Relaxed structures: Y2Pd2In

In Y2Pd2In, one Pd atom in 12 was replaced by Li, Ni or Cd. All runs used one cell of 30 atoms, in which the atoms and the lattice relaxed.

Y2Pd2In (P4/mbm), relaxed in r2SCAN (our DFT code):
{"group": "P4/mbm", "cell": {"a": 7.742, "c": 3.666}, "sites": [["In", "2b", 0, 0, 0.5], ["Pd", "4h", 0.1273, 0.3727, 0.5], ["Y", "4g", 0.1745, 0.6745, 0]]}

Y2Pd2In (P4/mbm), relaxed in optPBE-vdW (VASP):
{"group": "P4/mbm", "cell": {"a": 7.81, "c": 3.68}, "sites": [["In", "2b", 0, 0, 0.5], ["Pd", "4h", 0.1277, 0.3723, 0.5], ["Y", "4g", 0.1732, 0.6732, 0]]}

Y2Pd2In (P4/mbm), relaxed in HSE06 (our DFT code):
{"group": "P4/mbm", "cell": {"a": 7.767, "c": 3.662}, "sites": [["In", "2b", 0, 0, 0.5], ["Pd", "4h", 0.1273, 0.3727, 0.5], ["Y", "4g", 0.1746, 0.6746, 0]]}

Li substituting for Pd in Y2Pd2In (P4/mbm), 1 in 12, relaxed in r2SCAN (our DFT code):
{"group": "Amm2", "cell": {"a": 11.042, "b": 10.966, "c": 10.954}, "sites": [["In", "4d", 0, 0.2456, 0.7526], ["In", "8f", 0.3336, 0.248, 0.7528], ["Li", "2a", 0, 0, 0.8785], ["Pd", "2a", 0, 0, 0.1143], ["Pd", "4c", 0.3275, 0, 0.8726], ["Pd", "4c", 0.3343, 0, 0.1264], ["Pd", "4d", 0, 0.1269, 0.4972], ["Pd", "8f", 0.3365, 0.1266, 0.4982], ["Y", "2b", 0.5, 0, 0.324], ["Y", "2b", 0.5, 0, 0.6776], ["Y", "4c", 0.1662, 0, 0.3213], ["Y", "4c", 0.1715, 0, 0.6649], ["Y", "4e", 0.5, 0.173, 0.0012], ["Y", "8f", 0.1707, 0.1792, 0.0072]]}

Li substituting for Pd in Y2Pd2In (P4/mbm), 1 in 12, relaxed in PBEsol (our DFT code):
{"group": "Amm2", "cell": {"a": 10.933, "b": 10.853, "c": 10.84}, "sites": [["In", "4d", 0, 0.2468, 0.752], ["In", "8f", 0.3337, 0.2482, 0.7524], ["Li", "2a", 0, 0, 0.8775], ["Pd", "2a", 0, 0, 0.1159], ["Pd", "4c", 0.3277, 0, 0.8723], ["Pd", "4c", 0.334, 0, 0.1268], ["Pd", "4d", 0, 0.1274, 0.4979], ["Pd", "8f", 0.3366, 0.127, 0.4984], ["Y", "2b", 0.5, 0, 0.3249], ["Y", "2b", 0.5, 0, 0.6767], ["Y", "4c", 0.1662, 0, 0.3227], ["Y", "4c", 0.1713, 0, 0.6647], ["Y", "4e", 0.5, 0.172, 0.001], ["Y", "8f", 0.1706, 0.1782, 0.0068]]}

Li substituting for Pd in Y2Pd2In (P4/mbm), 1 in 12, relaxed in optPBE-vdW (VASP):
{"group": "Amm2", "cell": {"a": 11.075, "b": 11.058, "c": 11.05}, "sites": [["In", "4d", 0, 0.2436, 0.7537], ["In", "8f", 0.3335, 0.2481, 0.7525], ["Li", "2a", 0, 0, 0.8776], ["Pd", "2a", 0, 0, 0.1136], ["Pd", "4c", 0.3268, 0, 0.8722], ["Pd", "4c", 0.3348, 0, 0.127], ["Pd", "4d", 0, 0.1273, 0.4968], ["Pd", "8f", 0.3362, 0.1269, 0.4983], ["Y", "2b", 0.5, 0, 0.3255], ["Y", "2b", 0.5, 0, 0.6762], ["Y", "4c", 0.166, 0, 0.3224], ["Y", "4c", 0.1707, 0, 0.664], ["Y", "4e", 0.5, 0.1718, 0.0005], ["Y", "8f", 0.1705, 0.1777, 0.0078]]}

Li substituting for Pd in Y2Pd2In (P4/mbm), 1 in 12, relaxed in HSE06 (our DFT code):
{"group": "Amm2", "cell": {"a": 11.034, "b": 11.0, "c": 10.981}, "sites": [["In", "4d", 0, 0.2461, 0.7523], ["In", "8f", 0.3332, 0.248, 0.7528], ["Li", "2a", 0, 0, 0.8787], ["Pd", "2a", 0, 0, 0.1146], ["Pd", "4c", 0.3277, 0, 0.8725], ["Pd", "4c", 0.334, 0, 0.1266], ["Pd", "4d", 0, 0.1269, 0.4974], ["Pd", "8f", 0.3367, 0.1266, 0.4985], ["Y", "2b", 0.5, 0, 0.3237], ["Y", "2b", 0.5, 0, 0.6779], ["Y", "4c", 0.1662, 0, 0.3211], ["Y", "4c", 0.1713, 0, 0.6649], ["Y", "4e", 0.5, 0.173, 0.0015], ["Y", "8f", 0.1707, 0.1796, 0.007]]}

Ni substituting for Pd in Y2Pd2In (P4/mbm), 1 in 12, relaxed in r2SCAN (our DFT code):
{"group": "Amm2", "cell": {"a": 10.986, "b": 10.927, "c": 10.898}, "sites": [["In", "4d", 0, 0.2474, 0.751], ["In", "8f", 0.3329, 0.2493, 0.2491], ["Ni", "2a", 0, 0, 0.8757], ["Pd", "2a", 0, 0, 0.1208], ["Pd", "4c", 0.3346, 0, 0.128], ["Pd", "4c", 0.3358, 0, 0.8729], ["Pd", "4d", 0, 0.1276, 0.5001], ["Pd", "8f", 0.3297, 0.1273, 0.5011], ["Y", "2b", 0.5, 0, 0.3276], ["Y", "2b", 0.5, 0, 0.6731], ["Y", "4c", 0.163, 0, 0.6804], ["Y", "4c", 0.1658, 0, 0.3248], ["Y", "4e", 0.5, 0.1766, 0.9997], ["Y", "8f", 0.1651, 0.1718, 0.9971]]}

Ni substituting for Pd in Y2Pd2In (P4/mbm), 1 in 12, relaxed in PBEsol (our DFT code):
{"group": "Amm2", "cell": {"a": 10.875, "b": 10.818, "c": 10.784}, "sites": [["In", "4d", 0, 0.2479, 0.7506], ["In", "8f", 0.3329, 0.2494, 0.2493], ["Ni", "2a", 0, 0, 0.8754], ["Pd", "2a", 0, 0, 0.1218], ["Pd", "4c", 0.3348, 0, 0.1282], ["Pd", "4c", 0.3366, 0, 0.8725], ["Pd", "4d", 0, 0.128, 0.5003], ["Pd", "8f", 0.3291, 0.1276, 0.5011], ["Y", "2b", 0.5, 0, 0.3286], ["Y", "2b", 0.5, 0, 0.6717], ["Y", "4c", 0.1631, 0, 0.6798], ["Y", "4c", 0.1657, 0, 0.3256], ["Y", "4e", 0.5, 0.1761, 0], ["Y", "8f", 0.1652, 0.1709, 0.9969]]}

Ni substituting for Pd in Y2Pd2In (P4/mbm), 1 in 12, relaxed in optPBE-vdW (VASP):
{"group": "Amm2", "cell": {"a": 11.026, "b": 11.026, "c": 10.992}, "sites": [["In", "4d", 0, 0.248, 0.7506], ["In", "8f", 0.3329, 0.2493, 0.2492], ["Ni", "2a", 0, 0, 0.8751], ["Pd", "2a", 0, 0, 0.1219], ["Pd", "4c", 0.3344, 0, 0.1284], ["Pd", "4c", 0.3362, 0, 0.8725], ["Pd", "4d", 0, 0.1281, 0.5004], ["Pd", "8f", 0.3297, 0.1277, 0.5011], ["Y", "2b", 0.5, 0, 0.3289], ["Y", "2b", 0.5, 0, 0.6716], ["Y", "4c", 0.1632, 0, 0.6793], ["Y", "4c", 0.1657, 0, 0.3262], ["Y", "4e", 0.5, 0.1754, 0], ["Y", "8f", 0.1652, 0.1705, 0.9967]]}

Ni substituting for Pd in Y2Pd2In (P4/mbm), 1 in 12, relaxed in HSE06 (our DFT code):
{"group": "Amm2", "cell": {"a": 10.967, "b": 10.963, "c": 10.931}, "sites": [["In", "4d", 0, 0.2479, 0.7508], ["In", "8f", 0.3328, 0.2494, 0.2493], ["Ni", "2a", 0, 0, 0.8748], ["Pd", "2a", 0, 0, 0.1211], ["Pd", "4c", 0.3345, 0, 0.1279], ["Pd", "4c", 0.336, 0, 0.8728], ["Pd", "4d", 0, 0.1277, 0.5001], ["Pd", "8f", 0.3296, 0.1274, 0.501], ["Y", "2b", 0.5, 0, 0.3274], ["Y", "2b", 0.5, 0, 0.6729], ["Y", "4c", 0.1632, 0, 0.6805], ["Y", "4c", 0.166, 0, 0.3249], ["Y", "4e", 0.5, 0.1768, 0.9999], ["Y", "8f", 0.1651, 0.172, 0.9972]]}

Cd substituting for Pd in Y2Pd2In (P4/mbm), 1 in 12, relaxed in r2SCAN (our DFT code):
{"group": "Amm2", "cell": {"a": 11.064, "b": 10.955, "c": 11.024}, "sites": [["Cd", "2a", 0, 0, 0.8751], ["In", "4d", 0, 0.248, 0.2498], ["In", "8f", 0.3345, 0.2483, 0.7525], ["Pd", "2a", 0, 0, 0.1233], ["Pd", "4c", 0.3257, 0, 0.8728], ["Pd", "4c", 0.3324, 0, 0.1272], ["Pd", "4d", 0, 0.1275, 0.4971], ["Pd", "8f", 0.3399, 0.1267, 0.4979], ["Y", "2b", 0.5, 0, 0.322], ["Y", "2b", 0.5, 0, 0.6799], ["Y", "4c", 0.1676, 0, 0.3249], ["Y", "4c", 0.1734, 0, 0.6622], ["Y", "4e", 0.5, 0.1705, 0.9999], ["Y", "8f", 0.1722, 0.1797, 0.0076]]}

Cd substituting for Pd in Y2Pd2In (P4/mbm), 1 in 12, relaxed in PBEsol (our DFT code):
{"group": "Amm2", "cell": {"a": 10.965, "b": 10.839, "c": 10.905}, "sites": [["Cd", "2a", 0, 0, 0.874], ["In", "4d", 0, 0.2477, 0.2497], ["In", "8f", 0.3342, 0.2482, 0.7524], ["Pd", "2a", 0, 0, 0.1239], ["Pd", "4c", 0.3256, 0, 0.8723], ["Pd", "4c", 0.3322, 0, 0.1275], ["Pd", "4d", 0, 0.1278, 0.4973], ["Pd", "8f", 0.3403, 0.1272, 0.498], ["Y", "2b", 0.5, 0, 0.3226], ["Y", "2b", 0.5, 0, 0.6788], ["Y", "4c", 0.1676, 0, 0.3258], ["Y", "4c", 0.1733, 0, 0.6613], ["Y", "4e", 0.5, 0.1694, 0.9999], ["Y", "8f", 0.1719, 0.1788, 0.0079]]}

Cd substituting for Pd in Y2Pd2In (P4/mbm), 1 in 12, relaxed in optPBE-vdW (VASP):
{"group": "Amm2", "cell": {"a": 11.097, "b": 11.055, "c": 11.127}, "sites": [["Cd", "2a", 0, 0, 0.8737], ["In", "4d", 0, 0.2477, 0.25], ["In", "8f", 0.3343, 0.2481, 0.7525], ["Pd", "2a", 0, 0, 0.1238], ["Pd", "4c", 0.3253, 0, 0.8722], ["Pd", "4c", 0.333, 0, 0.1274], ["Pd", "4d", 0, 0.1278, 0.497], ["Pd", "8f", 0.3399, 0.1272, 0.4978], ["Y", "2b", 0.5, 0, 0.3232], ["Y", "2b", 0.5, 0, 0.6783], ["Y", "4c", 0.1677, 0, 0.326], ["Y", "4c", 0.1732, 0, 0.6606], ["Y", "4e", 0.5, 0.1691, 0.9994], ["Y", "8f", 0.1721, 0.1785, 0.0087]]}

Cd substituting for Pd in Y2Pd2In (P4/mbm), 1 in 12, relaxed in HSE06 (our DFT code):
{"group": "Amm2", "cell": {"a": 11.052, "b": 10.983, "c": 11.068}, "sites": [["Cd", "2a", 0, 0, 0.8751], ["In", "4d", 0, 0.2481, 0.2498], ["In", "8f", 0.3339, 0.2483, 0.7525], ["Pd", "2a", 0, 0, 0.1229], ["Pd", "4c", 0.3251, 0, 0.8729], ["Pd", "4c", 0.3322, 0, 0.1275], ["Pd", "4d", 0, 0.1276, 0.4969], ["Pd", "8f", 0.3405, 0.1267, 0.498], ["Y", "2b", 0.5, 0, 0.3217], ["Y", "2b", 0.5, 0, 0.6807], ["Y", "4c", 0.1675, 0, 0.3248], ["Y", "4c", 0.1736, 0, 0.6614], ["Y", "4e", 0.5, 0.1703, 0.0002], ["Y", "8f", 0.1725, 0.1801, 0.0077]]}
